Relaxed structures from a DFT study of interstitial As in Nb2O5 (C2/c)

They can include metastable forms and reference structures, such as a clean host or a free molecule. Learned potentials proposed many of the starting structures, and made any amorphous part.

A periodic cell (AsNb48O120, charge +1), relaxed in r2SCAN:
169
Lattice="-12.7944 0 -0.0595 -3.5454 7.3394 -10.813 -3.5454 -7.3394 -10.813" pbc="T T T"
O -17.498 -0.422 -20.957
O -7.463 0.492 -20.292
O -10.24 -0.384 -19.637
O -12.643 0.207 -18.961
O -15.705 -0.351 -18.782
O -11.738 -2.112 -18.266
O -18.145 0.38 -18.305
O -14.533 1.952 -17.678
Nb -9.902 -1.155 -17.6
Nb -6.341 -1.187 -17.601
O -8.133 -0.447 -17.589
Nb -16.332 1.259 -17.634
Nb -12.721 1.319 -17.507
O -17.359 -2.09 -16.978
O -17.343 2.806 -16.985
O -10.914 0.362 -16.892
O -7.085 -2.714 -16.446
O -13.49 -0.258 -16.405
O -7.082 2.159 -16.445
O -9.925 -2.154 -16.07
O -16.318 0.282 -16.094
O -9.924 2.729 -16.031
O -12.456 -2.805 -15.582
O -6.046 -0.364 -15.551
O -12.439 2.084 -15.536
O -8.861 -4.417 -14.957
Nb -10.633 -3.669 -14.918
Nb -7.085 -3.684 -14.904
O -15.269 -2.006 -14.922
Nb -17.042 -1.256 -14.929
Nb -13.486 -1.276 -14.905
O -8.844 0.433 -14.877
Nb -10.618 1.162 -14.873
Nb -7.06 1.178 -14.911
O -15.265 2.893 -14.945
Nb -17.048 3.639 -14.929
Nb -13.49 3.64 -14.906
O -5.272 -2.802 -14.217
O -11.676 -0.359 -14.237
O -5.282 2.086 -14.224
O -11.69 4.527 -14.233
O -14.208 -4.616 -13.775
O -7.801 -2.143 -13.75
O -7.826 2.717 -13.759
O -14.239 5.154 -13.755
O -14.216 0.258 -13.744
O -17.054 -5.177 -13.366
O -10.643 -2.709 -13.366
O -17.042 -0.273 -13.394
O -17.055 4.596 -13.379
O -10.632 2.151 -13.337
O -6.77 -4.504 -12.874
O -13.168 -2.093 -12.866
O -6.762 0.38 -12.852
O -13.167 2.779 -12.89
O -6.781 5.219 -12.838
O -9.495 -5.31 -12.452
Nb -11.412 -6.01 -12.392
Nb -7.783 -6.011 -12.226
Nb -14.189 -3.636 -12.233
Nb -4.964 -3.597 -12.175
O -15.974 -2.898 -12.217
Nb -11.362 -1.158 -12.21
Nb -7.79 -1.152 -12.217
O -9.577 -0.428 -12.202
Nb -14.193 1.259 -12.225
Nb -4.963 1.287 -12.188
O -15.977 2.007 -12.232
Nb -11.369 3.678 -12.195
Nb -7.823 3.678 -12.22
O -9.595 4.449 -12.185
Nb -14.22 6.139 -12.216
Nb -5 6.135 -12.153
O -12.39 -4.536 -11.566
O -5.987 -2.06 -11.532
O -12.397 0.369 -11.549
O -6.009 2.804 -11.521
O -12.498 5.122 -11.546
O -14.895 -5.181 -11.073
O -8.499 -2.683 -11.061
O -14.928 -0.272 -11.053
O -14.985 4.581 -11.053
O -8.528 2.17 -11.027
O -11.591 7.295 -10.908
O -8.838 7.256 -10.814
O -5.017 -4.618 -10.657
O -11.386 -2.121 -10.664
O -4.947 0.301 -10.644
O -11.352 2.712 -10.644
O -4.964 5.136 -10.627
O -13.898 -2.793 -10.171
O -7.478 -0.342 -10.152
O -13.887 2.073 -10.173
O -7.494 4.545 -10.17
As -10.316 -6.395 -10.096
O -7.549 -5.217 -10.142
Nb -14.909 -6.162 -9.531
Nb -5.711 -6.147 -9.482
Nb -12.141 -3.611 -9.483
Nb -8.428 -3.575 -9.477
O -3.899 -1.989 -9.47
Nb -14.922 -1.232 -9.508
Nb -5.657 -1.208 -9.486
O -10.298 0.448 -9.489
Nb -12.081 1.179 -9.493
Nb -8.516 1.178 -9.492
Nb -14.941 3.587 -9.534
Nb -5.666 3.601 -9.469
O -10.291 5.332 -9.451
Nb -12.163 5.96 -9.478
O -10.268 -4.171 -9.418
O -3.917 2.828 -9.444
Nb -8.488 5.942 -9.356
O -13.023 -5.276 -8.906
O -6.671 -2.766 -8.811
O -13.112 -0.359 -8.842
O -6.727 2.096 -8.824
O -13.128 4.436 -8.843
O -2.778 -4.599 -8.321
O -9.184 -2.055 -8.337
O -2.85 0.288 -8.299
O -9.243 2.733 -8.337
O -2.823 5.157 -8.313
O -5.703 -5.168 -7.941
O -12.112 -2.706 -7.916
O -5.669 -0.247 -7.942
O -12.082 2.14 -7.941
O -5.677 4.61 -7.948
O -14.605 -2.061 -7.461
O -14.613 2.797 -7.452
O -8.191 -4.489 -7.425
O -8.204 0.397 -7.434
Nb -6.387 -3.627 -6.752
Nb -2.811 -3.622 -6.773
O -4.598 -2.908 -6.779
Nb -12.811 -1.146 -6.775
Nb -9.229 -1.144 -6.768
O -11.019 -0.435 -6.783
Nb -6.409 1.274 -6.761
Nb -2.856 1.267 -6.752
O -4.625 2.011 -6.77
Nb -12.809 3.675 -6.776
Nb -9.258 3.666 -6.771
O -11.028 4.429 -6.802
O -7.414 -2.075 -6.123
O -13.84 0.377 -6.138
O -7.432 2.817 -6.128
O -9.973 2.147 -5.661
O -9.931 -2.731 -5.642
O -3.559 -0.274 -5.589
O -12.79 -2.147 -5.25
O -6.392 0.272 -5.244
O -12.791 2.722 -5.231
O -2.508 -2.815 -4.729
O -8.922 -0.356 -4.745
O -2.527 2.087 -4.71
O -5.328 -2.036 -4.091
Nb -7.099 -1.297 -4.097
Nb -3.553 -1.276 -4.061
O -11.759 0.434 -4.128
Nb -13.549 1.178 -4.083
Nb -9.994 1.152 -4.114
O -8.151 2.119 -3.491
O -1.742 -0.379 -3.382
O -4.248 0.203 -2.871
O -7.087 -0.278 -2.589
O -9.693 0.342 -2.117
O -12.464 -0.477 -1.407
O -2.534 0.295 -0.658

A periodic cell (AsNb48O120, charge +3), relaxed in r2SCAN:
169
Lattice="-12.7944 0 -0.0595 -3.5454 7.3394 -10.813 -3.5454 -7.3394 -10.813" pbc="T T T"
O -17.59 -0.344 -20.908
O -7.428 0.684 -20.212
O -10.229 -0.346 -19.651
O -12.756 0.298 -19.165
O -15.652 -0.272 -18.765
O -11.724 -2.078 -18.276
O -18.156 0.381 -18.249
Nb -9.943 -1.187 -17.602
O -8.125 -0.474 -17.622
Nb -16.34 1.277 -17.58
Nb -12.766 1.276 -17.62
O -14.549 1.989 -17.6
Nb -6.346 -1.111 -17.439
O -17.331 -2.09 -16.952
O -17.367 2.822 -16.952
O -10.943 0.367 -16.937
O -13.464 -0.294 -16.486
O -7.085 -2.731 -16.413
O -7.084 2.173 -16.41
O -9.923 -2.181 -16.077
O -16.335 0.281 -16.055
O -9.95 2.747 -16.027
O -12.436 -2.818 -15.572
O -12.459 2.071 -15.573
O -6.06 -0.373 -15.525
O -8.867 -4.444 -14.873
Nb -10.648 -3.716 -14.888
Nb -7.085 -3.711 -14.879
O -15.236 -2.005 -14.908
Nb -17.007 -1.281 -14.89
Nb -13.447 -1.268 -14.948
O -8.855 0.451 -14.894
Nb -10.625 1.172 -14.917
Nb -7.076 1.221 -14.859
O -15.266 2.877 -14.912
Nb -17.033 3.613 -14.919
Nb -13.472 3.592 -14.929
O -11.662 -0.363 -14.256
O -5.272 -2.81 -14.214
O -5.284 2.078 -14.206
O -11.724 4.538 -14.218
O -14.19 -4.573 -13.781
O -14.199 0.281 -13.808
O -14.253 5.154 -13.753
O -7.794 -2.16 -13.731
O -7.83 2.728 -13.716
O -17.051 -5.179 -13.369
O -10.637 -2.722 -13.361
O -17.038 -0.283 -13.367
O -10.664 2.161 -13.358
O -17.057 4.589 -13.378
O -13.152 -2.051 -12.882
O -13.194 2.804 -12.864
O -6.777 -4.522 -12.83
O -6.764 0.372 -12.832
O -6.817 5.247 -12.847
Nb -5.081 6.211 -12.376
Nb -14.179 -3.57 -12.252
Nb -14.198 1.22 -12.258
Nb -14.09 6.142 -12.264
Nb -7.791 -6.055 -12.191
Nb -11.367 -6.032 -12.184
O -9.589 -5.345 -12.157
Nb -4.962 -3.605 -12.166
O -15.975 -2.874 -12.238
Nb -11.334 -1.151 -12.224
Nb -7.774 -1.18 -12.197
O -9.564 -0.431 -12.199
Nb -4.96 1.267 -12.156
O -15.967 1.985 -12.216
Nb -11.38 3.646 -12.207
Nb -7.847 3.673 -12.151
O -9.615 4.432 -12.173
O -12.391 -4.499 -11.558
O -12.373 0.368 -11.555
O -5.99 -2.064 -11.512
O -5.995 2.824 -11.517
O -12.475 5.226 -11.525
O -14.91 -5.125 -11.109
O -14.904 -0.299 -11.078
O -8.521 -2.707 -11.026
O -8.519 2.151 -11.014
O -8.514 7.066 -11.036
O -15.012 4.638 -10.835
O -11.49 -7.062 -10.666
O -11.341 -2.137 -10.666
O -4.937 5.196 -10.652
O -4.981 -4.564 -10.623
O -4.964 0.296 -10.612
O -11.372 2.707 -10.649
O -13.879 -2.794 -10.17
O -13.875 2.013 -10.191
O -7.481 4.537 -10.151
O -7.495 -5.232 -10.147
O -7.476 -0.362 -10.13
As -3.279 5.937 -9.959
Nb -14.834 -5.914 -9.487
O -10.288 -4.432 -9.491
Nb -8.512 -3.666 -9.48
Nb -12.031 -3.63 -9.513
Nb -14.894 -1.257 -9.523
Nb -5.668 -1.261 -9.46
O -10.267 0.402 -9.47
Nb -12.028 1.134 -9.484
Nb -8.495 1.147 -9.47
O -3.896 2.91 -9.462
Nb -5.74 3.59 -9.486
O -10.322 5.394 -9.491
Nb -12.111 6.083 -9.478
Nb -8.515 6.103 -9.496
Nb -5.738 -6.071 -9.444
O -3.886 -1.977 -9.448
Nb -14.853 3.354 -9.319
O -13.071 -5.21 -8.833
O -6.708 -2.794 -8.807
O -13.096 -0.364 -8.847
O -6.704 2.07 -8.804
O -13.114 4.505 -8.814
O -9.221 2.733 -8.352
O -2.831 -4.492 -8.284
O -9.245 -2.151 -8.324
O -2.814 0.324 -8.312
O -2.85 5.124 -8.247
O -12.087 2.17 -7.981
O -5.671 4.627 -7.987
O -5.701 -5.14 -7.889
O -12.061 -2.703 -7.948
O -5.674 -0.282 -7.914
O -8.206 -4.51 -7.431
O -14.6 -2.045 -7.448
O -8.201 0.369 -7.435
O -14.601 2.793 -7.424
Nb -12.798 -1.182 -6.773
Nb -9.246 -1.172 -6.78
O -11.019 -0.43 -6.78
O -4.613 1.992 -6.752
Nb -9.17 3.697 -6.812
Nb -12.724 3.753 -6.802
O -10.967 4.457 -6.785
Nb -6.423 -3.595 -6.744
Nb -2.845 -3.557 -6.702
O -4.627 -2.866 -6.73
Nb -6.388 1.234 -6.746
Nb -2.867 1.181 -6.7
O -7.445 -2.063 -6.106
O -13.824 0.362 -6.134
O -7.419 2.8 -6.126
O -9.956 2.167 -5.665
O -9.953 -2.721 -5.624
O -3.593 -0.321 -5.618
O -12.756 2.729 -5.266
O -12.791 -2.166 -5.24
O -6.39 0.284 -5.195
O -2.538 -2.798 -4.689
O -8.929 -0.347 -4.737
O -2.519 2.073 -4.711
O -5.384 -2.012 -4.068
Nb -3.635 -1.3 -4.056
O -11.727 0.451 -4.058
Nb -13.482 1.25 -4.133
Nb -9.958 1.226 -4.113
Nb -7.181 -1.241 -4.05
O -1.736 -0.365 -3.416
O -8.136 2.076 -3.408
O -4.252 0.279 -2.912
O -7.147 -0.282 -2.504
O -9.673 0.369 -2.064
O -12.478 -0.599 -1.244
O -2.444 0.37 -0.716

A periodic cell (AsNb48O120, charge +5), relaxed in r2SCAN:
169
Lattice="-12.7944 0 -0.0595 -3.5454 7.3394 -10.813 -3.5454 -7.3394 -10.813" pbc="T T T"
O -17.442 -0.398 -20.96
O -7.434 0.474 -20.313
O -10.26 -0.359 -19.635
O -12.789 0.277 -19.136
O -15.639 -0.317 -18.741
O -11.758 -2.079 -18.25
O -18.146 0.381 -18.309
Nb -9.955 -1.203 -17.558
Nb -6.389 -1.176 -17.584
O -8.177 -0.459 -17.592
Nb -16.332 1.22 -17.584
Nb -12.821 1.171 -17.557
O -14.559 1.992 -17.646
O -17.39 -2.069 -16.955
O -17.36 2.795 -16.96
O -10.967 0.369 -16.934
O -7.104 2.167 -16.456
O -7.108 -2.724 -16.42
O -13.519 -0.305 -16.426
O -9.962 -2.156 -15.995
O -16.319 0.275 -16.035
O -9.896 2.756 -16.025
O -12.456 2.076 -15.564
O -12.47 -2.823 -15.53
O -6.07 -0.351 -15.534
Nb -10.672 -3.812 -15.004
O -8.898 -4.448 -14.884
Nb -7.088 -3.694 -14.885
O -15.305 -2.023 -14.905
Nb -17.104 -1.259 -14.901
Nb -13.549 -1.331 -14.887
O -8.88 0.456 -14.901
Nb -10.632 1.234 -14.933
Nb -7.103 1.206 -14.912
O -15.264 2.892 -14.921
Nb -17.037 3.636 -14.926
Nb -13.482 3.627 -14.927
O -11.619 -0.43 -14.254
O -5.308 -2.818 -14.197
O -5.293 2.081 -14.212
O -11.679 4.528 -14.247
O -14.217 5.158 -13.755
O -14.152 -4.629 -13.735
O -7.817 -2.17 -13.718
O -14.147 0.257 -13.71
O -7.813 2.727 -13.736
O -17.074 -0.289 -13.362
O -17.051 4.606 -13.376
O -17.058 -5.183 -13.346
O -10.682 2.127 -13.345
O -10.535 -2.895 -13.189
O -13.135 -2.084 -12.881
O -6.805 0.354 -12.85
O -13.184 2.805 -12.857
O -6.792 -4.545 -12.819
O -6.793 5.258 -12.836
Nb -11.422 -0.944 -12.353
Nb -7.755 -6.122 -12.174
O -9.659 -5.223 -12.19
Nb -4.988 -3.663 -12.157
Nb -14.211 -3.613 -12.225
O -15.966 -2.924 -12.234
Nb -7.771 -1.168 -12.195
O -9.598 -0.47 -12.186
Nb -14.242 1.304 -12.212
Nb -4.995 1.32 -12.221
O -16.01 2.026 -12.248
Nb -11.386 3.7 -12.174
Nb -7.825 3.705 -12.194
O -9.605 4.427 -12.198
Nb -14.282 6.036 -12.166
Nb -4.989 6.123 -12.171
O -12.019 -4.483 -11.636
As -10.306 -3.657 -11.582
O -6.067 -2.126 -11.496
O -12.387 0.396 -11.494
O -6.009 2.814 -11.524
O -12.403 5.247 -11.541
O -8.716 -2.929 -11.159
O -14.682 -5.159 -11.038
O -14.901 -0.269 -11.048
O -8.519 2.153 -11.033
O -14.949 4.559 -11.046
O -8.588 7.102 -11.018
O -11.239 -2.265 -10.853
O -4.983 0.307 -10.654
O -11.385 -7.097 -10.626
O -4.97 -4.621 -10.617
O -11.38 2.739 -10.625
O -4.983 5.174 -10.621
O -13.79 -2.783 -10.179
O -7.531 -0.423 -10.152
O -13.907 2.069 -10.153
O -7.493 -5.24 -10.115
O -7.504 4.54 -10.146
O -10.288 -4.286 -9.799
Nb -14.897 -6.196 -9.513
Nb -5.691 -6.183 -9.452
O -3.877 -1.988 -9.488
Nb -14.905 -1.196 -9.484
Nb -5.618 -1.173 -9.541
O -10.314 0.46 -9.486
Nb -8.527 1.165 -9.502
O -3.929 2.887 -9.45
Nb -14.947 3.582 -9.464
Nb -5.72 3.634 -9.456
O -10.302 5.336 -9.478
Nb -12.106 6.021 -9.454
Nb -8.531 6.071 -9.495
Nb -12.208 -3.671 -9.388
Nb -12.081 1.228 -9.434
Nb -8.33 -3.72 -9.248
O -13.06 -5.263 -8.816
O -6.682 -2.797 -8.844
O -13.084 -0.361 -8.826
O -6.725 2.071 -8.826
O -13.124 4.498 -8.828
O -9.25 -2.14 -8.364
O -2.795 -4.601 -8.336
O -2.831 0.283 -8.289
O -9.238 2.724 -8.336
O -2.845 5.175 -8.301
O -5.708 -5.155 -7.924
O -12.006 -2.72 -7.894
O -5.665 -0.293 -7.946
O -12.077 2.17 -7.889
O -5.708 4.601 -7.912
O -8.263 -4.528 -7.467
O -14.549 -2.092 -7.482
O -14.618 2.81 -7.456
O -8.203 0.354 -7.449
Nb -2.765 -3.651 -6.783
Nb -6.291 -3.609 -6.756
O -4.564 -2.872 -6.758
Nb -9.25 -1.171 -6.797
Nb -12.81 -1.129 -6.76
O -11.008 -0.429 -6.784
Nb -6.409 1.227 -6.801
O -4.634 1.993 -6.772
Nb -12.817 3.727 -6.757
Nb -9.261 3.723 -6.819
O -11.029 4.458 -6.789
Nb -2.861 1.28 -6.73
O -7.401 -2.1 -6.143
O -13.83 0.382 -6.129
O -7.421 2.81 -6.1
O -9.961 2.168 -5.661
O -9.925 -2.73 -5.65
O -3.548 -0.28 -5.6
O -6.399 0.261 -5.26
O -12.791 -2.156 -5.25
O -12.816 2.75 -5.221
O -2.508 -2.813 -4.724
O -8.912 -0.367 -4.747
O -2.538 2.086 -4.715
Nb -7.09 -1.335 -4.151
O -5.322 -2.014 -4.099
Nb -3.515 -1.282 -4.076
O -11.747 0.457 -4.113
Nb -13.522 1.191 -4.087
Nb -9.964 1.174 -4.146
O -8.119 2.039 -3.476
O -1.761 -0.359 -3.389
O -4.279 0.285 -2.901
O -6.972 -0.325 -2.554
O -9.671 0.329 -2.04
Nb -7.931 0.937 -1.472
O -12.458 -0.456 -1.398
O -2.484 0.373 -0.697

A periodic cell (AsNb48O120, atomic moments summing to 0.8 μB), relaxed in r2SCAN:
169
Lattice="-12.7944 0 -0.0595 -3.5454 7.3394 -10.813 -3.5454 -7.3394 -10.813" pbc="T T T"
O -17.425 -0.364 -20.981
O -7.452 0.416 -20.274
O -10.248 -0.347 -19.617
O -12.777 0.298 -19.145
O -15.616 -0.293 -18.762
O -18.143 0.353 -18.278
O -11.732 -2.013 -18.218
Nb -9.928 -1.152 -17.555
Nb -6.357 -1.198 -17.57
O -8.137 -0.442 -17.558
Nb -16.344 1.245 -17.601
Nb -12.779 1.26 -17.595
O -14.563 1.994 -17.606
O -17.368 -2.107 -16.971
O -17.364 2.797 -16.968
O -10.959 0.382 -16.91
O -13.489 -0.289 -16.461
O -7.099 -2.728 -16.401
O -7.093 2.159 -16.419
O -16.332 0.266 -16.069
O -9.922 -2.157 -16.036
O -9.913 2.74 -16.025
O -12.459 2.092 -15.559
O -12.454 -2.791 -15.536
O -6.061 -0.367 -15.52
O -8.865 -4.443 -14.853
Nb -10.639 -3.696 -14.867
Nb -7.078 -3.722 -14.874
O -15.284 -2.013 -14.935
Nb -17.075 -1.279 -14.915
Nb -13.523 -1.269 -14.917
O -8.873 0.46 -14.876
Nb -10.641 1.215 -14.897
Nb -7.082 1.185 -14.883
O -15.276 2.893 -14.919
Nb -17.06 3.634 -14.921
Nb -13.496 3.618 -14.896
O -5.284 -2.822 -14.196
O -11.702 -0.333 -14.239
O -5.289 2.089 -14.219
O -11.674 4.536 -14.232
O -14.209 -4.611 -13.753
O -14.252 0.301 -13.806
O -14.209 5.179 -13.751
O -7.792 -2.194 -13.687
O -7.792 2.745 -13.731
O -17.042 -5.181 -13.377
O -10.649 -2.682 -13.363
O -17.059 -0.285 -13.387
O -17.038 4.635 -13.399
O -10.656 2.179 -13.346
O -13.22 -2.066 -12.88
O -13.197 2.832 -12.877
O -6.771 -4.539 -12.816
O -6.786 0.365 -12.829
O -6.751 5.276 -12.831
Nb -11.428 -1.084 -12.293
Nb -14.264 1.298 -12.275
Nb -11.359 -6.092 -12.192
Nb -7.805 -6.078 -12.18
O -9.584 -5.331 -12.173
Nb -14.207 -3.624 -12.206
O -15.99 -2.906 -12.224
Nb -7.787 -1.188 -12.166
O -9.566 -0.453 -12.239
Nb -5.001 1.262 -12.155
O -16.037 2.038 -12.248
Nb -11.366 3.746 -12.217
Nb -7.778 3.739 -12.203
O -9.572 4.449 -12.18
Nb -14.187 6.168 -12.223
Nb -4.952 6.199 -12.185
Nb -4.98 -3.638 -12.147
O -12.497 0.433 -11.644
O -12.386 5.283 -11.552
O -12.447 -4.597 -11.547
O -5.994 -2.098 -11.495
O -5.976 2.835 -11.511
O -14.95 -5.184 -11.053
O -14.948 -0.261 -11.089
O -8.444 2.186 -11.053
O -14.917 4.632 -11.063
O -8.51 7.067 -11.008
O -8.536 -2.685 -10.932
O -11.442 -2.385 -10.822
O -11.422 2.767 -10.684
O -11.353 -7.051 -10.637
O -4.957 -4.622 -10.613
O -4.953 0.284 -10.621
O -4.924 5.214 -10.635
O -13.917 -2.824 -10.18
O -13.944 2.089 -10.205
O -7.476 -5.263 -10.128
O -7.444 -0.341 -10.13
O -7.465 4.557 -10.136
As -10.577 -0.919 -9.772
Nb -14.913 -1.245 -9.551
Nb -12.152 1.216 -9.587
Nb -14.929 -6.18 -9.528
Nb -12.113 -3.802 -9.519
O -3.907 -1.988 -9.451
Nb -8.299 1.316 -9.46
O -3.891 2.916 -9.466
Nb -14.905 3.652 -9.524
Nb -5.631 3.721 -9.481
O -10.288 5.354 -9.489
Nb -12.075 6.078 -9.494
Nb -8.505 6.081 -9.47
Nb -5.674 -6.159 -9.448
O -10.287 -4.43 -9.449
Nb -8.48 -3.748 -9.436
Nb -5.679 -1.258 -9.438
O -10.178 0.96 -9.318
O -13.103 4.531 -8.861
O -13.119 -5.306 -8.843
O -6.667 -2.829 -8.792
O -13.229 -0.349 -8.824
O -6.596 2.125 -8.783
O -2.832 -4.631 -8.305
O -2.9 0.282 -8.301
O -9.045 2.894 -8.328
O -2.843 5.191 -8.312
O -9.102 -2.267 -8.146
O -12.101 -2.714 -8.04
O -12.177 2.128 -7.958
O -5.644 -5.18 -7.911
O -5.679 -0.276 -7.898
O -5.654 4.658 -7.923
O -14.605 -2.097 -7.473
O -14.635 2.825 -7.48
O -8.156 -4.567 -7.415
O -8.171 0.388 -7.412
O -10.985 -0.498 -6.881
Nb -6.373 -3.623 -6.761
Nb -2.812 -3.639 -6.775
O -4.596 -2.9 -6.752
Nb -12.81 -1.181 -6.83
Nb -2.818 1.266 -6.778
Nb -12.777 3.674 -6.827
Nb -9.189 3.762 -6.757
O -11.005 4.422 -6.815
Nb -9.171 -1.15 -6.687
Nb -6.37 1.271 -6.712
O -4.599 2.007 -6.721
O -13.818 0.358 -6.154
O -7.366 -2.08 -6.061
O -7.392 2.823 -6.088
O -9.947 -2.696 -5.585
O -3.545 -0.281 -5.602
O -9.914 2.168 -5.645
O -12.788 -2.182 -5.303
O -12.784 2.727 -5.26
O -6.359 0.287 -5.178
O -2.51 -2.811 -4.721
O -8.888 -0.354 -4.72
O -2.508 2.081 -4.707
Nb -3.514 -1.256 -4.072
O -11.704 0.457 -4.126
Nb -13.489 1.199 -4.112
Nb -9.928 1.214 -4.09
O -5.297 -2.005 -4.035
Nb -7.07 -1.278 -4.046
O -1.726 -0.357 -3.402
O -8.125 2.095 -3.41
O -4.257 0.283 -2.904
O -7.085 -0.291 -2.506
O -9.616 0.359 -2.061
O -12.424 -0.418 -1.421
O -2.444 0.37 -0.702

A periodic cell (AsNb48O120, charge +2, atomic moments summing to 0.9 μB), relaxed in r2SCAN:
169
Lattice="-12.7944 0 -0.0595 -3.5454 7.3394 -10.813 -3.5454 -7.3394 -10.813" pbc="T T T"
O -17.427 -0.377 -20.982
O -7.457 0.44 -20.283
O -10.269 -0.435 -19.6
O -12.771 0.264 -19.144
O -15.629 -0.295 -18.779
O -18.151 0.369 -18.278
O -11.771 -2.08 -18.239
Nb -6.384 -1.176 -17.572
O -8.177 -0.461 -17.568
Nb -16.3 1.242 -17.632
Nb -12.754 1.225 -17.598
O -14.528 1.985 -17.618
Nb -9.944 -1.222 -17.535
O -17.382 -2.076 -16.953
O -17.333 2.787 -16.954
O -10.96 0.346 -16.926
O -7.109 -2.729 -16.42
O -13.49 -0.281 -16.437
O -7.09 2.158 -16.404
O -16.322 0.272 -16.073
O -9.902 2.695 -16.053
O -9.938 -2.168 -15.987
O -12.424 2.091 -15.573
O -12.477 -2.804 -15.535
O -6.071 -0.368 -15.524
O -8.901 -4.451 -14.875
Nb -7.129 -3.719 -14.894
O -15.284 -1.995 -14.887
Nb -13.508 -1.261 -14.887
Nb -17.055 -1.223 -14.929
O -8.881 0.43 -14.877
Nb -10.668 1.157 -14.866
Nb -7.11 1.169 -14.874
O -15.218 2.89 -14.893
Nb -16.986 3.59 -14.94
Nb -13.433 3.647 -14.926
Nb -10.689 -3.711 -14.844
O -5.287 -2.817 -14.197
O -11.688 -0.37 -14.22
O -5.272 2.091 -14.23
O -11.671 4.549 -14.242
O -14.195 0.306 -13.764
O -14.203 5.181 -13.773
O -14.219 -4.616 -13.717
O -7.81 -2.163 -13.732
O -7.811 2.728 -13.732
O -17.056 -5.174 -13.379
O -17.057 -0.27 -13.375
O -10.644 2.176 -13.354
O -17.012 4.577 -13.367
O -10.677 -2.735 -13.31
O -13.15 2.833 -12.871
O -6.806 -4.537 -12.832
O -13.197 -2.076 -12.848
O -6.78 0.374 -12.837
O -6.785 5.264 -12.841
Nb -4.999 -3.565 -12.286
Nb -11.417 -6.083 -12.167
Nb -7.868 -6.04 -12.175
O -9.628 -5.325 -12.195
Nb -14.197 -3.63 -12.187
O -16.018 -2.918 -12.167
Nb -11.385 -1.166 -12.17
Nb -7.811 -1.167 -12.205
O -9.596 -0.454 -12.192
Nb -14.184 1.305 -12.236
Nb -4.966 1.33 -12.21
O -15.975 2.031 -12.243
Nb -11.354 3.73 -12.198
Nb -7.8 3.72 -12.204
O -9.582 4.47 -12.2
Nb -14.208 6.137 -12.227
Nb -4.93 6.069 -12.227
O -12.417 -4.52 -11.515
O -5.987 -2.077 -11.531
O -12.386 0.393 -11.547
O -6 2.853 -11.535
O -12.398 5.261 -11.548
O -14.882 -0.238 -11.092
O -14.927 4.62 -11.055
O -14.915 -5.164 -10.997
O -8.5 -2.716 -11.027
O -8.538 2.198 -11.022
O -8.518 7.071 -10.994
O -4.905 -4.676 -10.661
O -11.351 2.752 -10.653
O -11.37 -7.058 -10.633
O -11.393 -2.144 -10.629
O -4.999 0.409 -10.628
O -4.993 5.209 -10.611
O -7.471 -5.271 -10.167
O -13.887 2.108 -10.171
O -13.919 -2.788 -10.139
O -7.527 -0.315 -10.15
O -7.505 4.533 -10.131
Nb -5.749 -6.437 -9.665
Nb -14.873 -6.2 -9.492
O -10.282 -4.392 -9.488
Nb -12.087 -3.688 -9.478
Nb -8.489 -3.703 -9.499
O -3.91 -1.716 -9.534
Nb -14.857 -1.169 -9.532
Nb -5.768 -1.046 -9.483
O -10.309 0.469 -9.484
Nb -12.082 1.234 -9.499
Nb -8.558 1.259 -9.465
O -3.917 2.917 -9.468
Nb -14.929 3.635 -9.513
Nb -5.702 3.644 -9.46
O -10.33 5.294 -9.508
Nb -12.107 6.047 -9.501
Nb -8.575 6.028 -9.49
As -4.475 -3.879 -8.952
O -6.625 -2.757 -8.858
O -13.118 -5.246 -8.826
O -13.092 -0.329 -8.829
O -6.723 2.106 -8.806
O -13.123 4.531 -8.841
O -2.894 -4.61 -8.284
O -9.153 -2.163 -8.318
O -2.806 0.348 -8.299
O -9.26 2.756 -8.31
O -2.844 5.188 -8.302
O -5.579 -5.138 -8.147
O -12.075 2.194 -7.952
O -12.082 -2.71 -7.943
O -5.684 -0.226 -7.876
O -5.693 4.595 -7.901
O -8.144 -4.554 -7.462
O -14.612 -2.068 -7.461
O -14.608 2.837 -7.461
O -8.204 0.393 -7.426
O -4.603 -3.014 -6.859
Nb -12.79 -1.152 -6.791
Nb -9.224 -1.151 -6.795
O -11.007 -0.437 -6.798
Nb -12.82 3.717 -6.779
Nb -9.261 3.739 -6.757
O -11.032 4.467 -6.776
Nb -6.483 -3.628 -6.724
Nb -6.418 1.323 -6.732
Nb -2.841 1.291 -6.747
O -4.625 2.025 -6.742
Nb -2.722 -3.536 -6.514
O -7.407 -2.068 -6.099
O -13.817 0.376 -6.145
O -7.448 2.841 -6.095
O -9.925 -2.715 -5.651
O -3.542 -0.271 -5.61
O -9.966 2.179 -5.614
O -12.8 -2.174 -5.266
O -6.405 0.319 -5.204
O -12.799 2.734 -5.249
O -8.919 -0.356 -4.745
O -2.529 2.091 -4.701
O -2.508 -2.79 -4.635
O -5.339 -1.999 -4.105
Nb -7.109 -1.223 -4.058
O -11.731 0.449 -4.096
Nb -13.517 1.177 -4.1
Nb -9.953 1.183 -4.087
Nb -3.589 -1.205 -4.04
O -1.739 -0.365 -3.393
O -8.162 2.082 -3.405
O -4.295 0.285 -2.9
O -7.104 -0.273 -2.507
O -9.636 0.363 -2.036
O -12.437 -0.446 -1.415
O -2.459 0.343 -0.751
